Relaxed structures: ErV17B12

A second Er atom was put on V sites at different distances from the first, in Er-doped V3B2. All runs used one cell of 30 atoms, in which the atoms and the lattice relaxed.

ErV17B12 (P4/m), spin-polarized, relaxed in PBEsol (our DFT code):
{"group": "P4/m", "cell": {"a": 5.745, "c": 9.01}, "sites": [["B", "4j", 0.1171, 0.4053, 0], ["B", "8l", 0.1102, 0.3888, 0.3351], ["Er", "1a", 0, 0, 0], ["V", "1c", 0.5, 0.5, 0], ["V", "2g", 0, 0, 0.3371], ["V", "2h", 0.5, 0.5, 0.3342], ["V", "4k", 0.1783, 0.6785, 0.5], ["V", "8l", 0.1826, 0.6734, 0.1707]]}

ErV17B12 (P4/m), spin-polarized, relaxed in r2SCAN (VASP):
{"group": "P4/m", "cell": {"a": 5.777, "c": 9.113}, "sites": [["B", "4j", 0.1168, 0.4063, 0], ["B", "8l", 0.1096, 0.3892, 0.3354], ["Er", "1a", 0, 0, 0], ["V", "1c", 0.5, 0.5, 0], ["V", "2g", 0, 0, 0.3373], ["V", "2h", 0.5, 0.5, 0.3342], ["V", "4k", 0.1782, 0.6786, 0.5], ["V", "8l", 0.1829, 0.672, 0.1717]]}

ErV8B6 (Pm), far pair, spin-polarized, relaxed in PBEsol (our DFT code):
{"group": "Pm", "cell": {"a": 5.806, "b": 9.117, "c": 5.809, "beta": 90.9}, "sites": [["B", "1a", 0.1171, 0, 0.4053], ["B", "1a", 0.4044, 0, 0.8836], ["B", "1a", 0.5951, 0, 0.1177], ["B", "1a", 0.8858, 0, 0.5944], ["B", "2c", 0.1115, 0.333, 0.3864], ["B", "2c", 0.3786, 0.3268, 0.8981], ["B", "2c", 0.604, 0.3269, 0.1188], ["B", "2c", 0.9002, 0.3238, 0.6023], ["Er", "1a", 0.0015, 0, 0.0002], ["Er", "1b", 0.6806, 0.5, 0.8131], ["V", "1a", 0.5012, 0, 0.4999], ["V", "1b", 0.1799, 0.5, 0.6743], ["V", "1b", 0.3162, 0.5, 0.1835], ["V", "1b", 0.8244, 0.5, 0.3191], ["V", "2c", 0.0008, 0.3328, 0.0006], ["V", "2c", 0.1861, 0.1675, 0.6716], ["V", "2c", 0.3255, 0.1678, 0.1861], ["V", "2c", 0.4988, 0.3279, 0.4972], ["V", "2c", 0.6735, 0.1668, 0.8182], ["V", "2c", 0.8178, 0.1673, 0.3252]]}
